Monoclinic V2Au from first principles

The starting structure is a calculated one from the Alexandria database (agm005542025).

Method
We optimised the atoms and lattice with plane-wave r2SCAN in our DFT code, keeping the symmetry. For comparison we relaxed it with the hybrid HSE06 (our DFT code), PBEsol (our DFT code) and the machine-learned potential SevenNet-0.

Computing times, on virtual CPUs of a shared AMD EPYC server
Method | k-points | One run
r2SCAN (our DFT code) | 12×12×6 | 98 s on 1 CPU
r2SCAN (VASP) | 12×12×6 | not given
PBEsol (our DFT code) | 12×12×6 | 80 s on 1 CPU
mBEEF (VASP) | 12×12×6 | not given
r2SCAN+SOC (our DFT code) | 12×12×6 | 2.8 min on 8 CPUs
HSE06 (our DFT code) | 10×10×5 | 53 s on 6 CPUs
HISS (our DFT code) | 10×10×5 | 51 s on 6 CPUs
SevenNet-0 | n/a | under 1 s on 1 CPU
One run is the wall time to compute the 6-atom cell from scratch, at fixed geometry with those k-points, plus any analysis of its bands, orbitals and charges, which differs between methods.

HSE06 tends to make a metal's bands too wide and its moments too large, so a GGA is often nearer to measurement. The density of states is a broadened average over interpolated bands, and can be 20% or more from the value at the Fermi level itself.

Structure
Monoclinic, C2/m (No. 12), with a = 9.364 Å, b = 3.171 Å, c = 6.196 Å, β = 107.6°
V 4i (0.013, 0, 0.223), 4i (0.657, 0, 0.065)
Au 4i (0.339, 0, 0.397)

Properties
Property | r2SCAN | HSE06 | PBEsol | SevenNet-0
Formation energy (eV/atom) | −0.049 | −0.045 | −0.053 | −0.081
Volume per atom (Å³) | 14.61 | 14.51 | 14.31 | 14.87
Bulk modulus (GPa) | n/a | n/a | 191 | 185
Density of states at E_F (states/eV per atom) | 0.94 | 0.63 | 0.99 | n/a
Shear modulus (GPa) | n/a | n/a | 62 | 40
Debye temperature from elasticity (K) | n/a | n/a | 320 | 260
Highest phonon at Γ (cm⁻¹) | n/a | n/a | 309 | 299

It has no band gap in r2SCAN, and the states at the Fermi level are mainly V d. It has none in HSE06 or HISS either.

Stability
At 0 K, PBEsol finds no imaginary vibration at the zone centre.